Crystal record: CaLaAsS (R3m)

This crystal was derived from CaLaAsSe (R3m) by replacing Se by S.

Method
The geometry is from r2SCAN (our DFT code, 500 eV cutoff) under symmetry constraints. Single-point runs followed with the hybrid HSE06 (our DFT code) and the hybrid DD-RSH-CAM+SOC (our DFT code). Values from PBEsol (our DFT code) follow a separate relaxation.

Computing times, on virtual CPUs of a shared AMD EPYC server
Method | k-points | One run
r2SCAN (our DFT code) | 8×8×8 | 57 s on 1 CPU
PBEsol (our DFT code) | 8×8×8 | 34 s on 1 CPU
r2SCAN+D3(BJ) (our DFT code) | 8×8×8 | 31 s on 1 CPU
TASK (VASP) | 8×8×8 | not given
HSE06 (our DFT code) | 5×5×5 | 56 s on 1 CPU
DD-RSH-CAM+SOC (our DFT code) | 5×5×5 | 3.2 min on 4 CPUs
RPA@r2SCAN (VASP) | n/a | not given
One run is the wall time to compute the 4-atom cell from scratch, at fixed geometry with those k-points, plus any analysis of its bands, orbitals and charges, which differs between methods. One run of DD-RSH-CAM+SOC (our DFT code) leaves out the run for its permittivity. The RPA's time for a cell covers about twenty starts of its program, on the primitive cell and several k-meshes, which count as one run.

The formation energy's elemental references include the S8 molecule. DD-RSH-CAM is a range-separated dielectric-dependent hybrid on PBE, with full exact exchange at short range and a share 1/ε∞ at long range. Its range is here the published mean, and isn't fitted. By the cell's electronic permittivity in r2SCAN, 1/ε∞ is 12.6%.

Structure
The crystal is trigonal (R3m). Its primitive cell in fractional coordinates:
a, b, c = 4.267, 4.267, 7.258 Å; α, β, γ = 107.1°, 90°, 60°
Ca 0.0023 0.9953 0.993
As 0.2527 0.4947 0.242
S 0.7517 0.4966 0.7448
La 0.5044 0.9913 0.4869

Ca has 3 As at 2.99 and 3 S at 2.99 Å; La has 3 As at 2.98 and 3 S at 3.03 Å.

Properties
Property | Method and value
Band gap (eV) | r2SCAN gives 0.97, HSE06 gives 1.21, PBEsol gives 0.47, DD-RSH-CAM+SOC gives 1.20
Formation energy (eV/atom) | r2SCAN gives −2.073, PBEsol gives −1.794
Volume per atom (Å³) | r2SCAN gives 26.92, PBEsol gives 25.86
Mean static permittivity | r2SCAN gives 20.2
Bulk modulus (GPa) | PBEsol gives 60
Harmonic-mean electron mass (m_e) | r2SCAN gives 0.350, PBEsol gives 0.291
Harmonic-mean hole mass (m_e) | r2SCAN gives 0.62, PBEsol gives 0.53

In r2SCAN the gap is indirect; the valence edge is mainly As p; the conduction edge is mainly La d. TASK in the program VASP disagrees on the band gap, giving 1.59 eV.

Stability
At 0 K, r2SCAN finds no imaginary vibration at the zone centre. The RPA's numerical error is about 5 meV per atom in a crystal with a clear gap and 15 in one without, or at times three times that, so it doesn't resolve smaller differences. In RPA@r2SCAN (VASP), at the r2SCAN geometry, this crystal's formation energy from the elements is −1.973 eV/atom.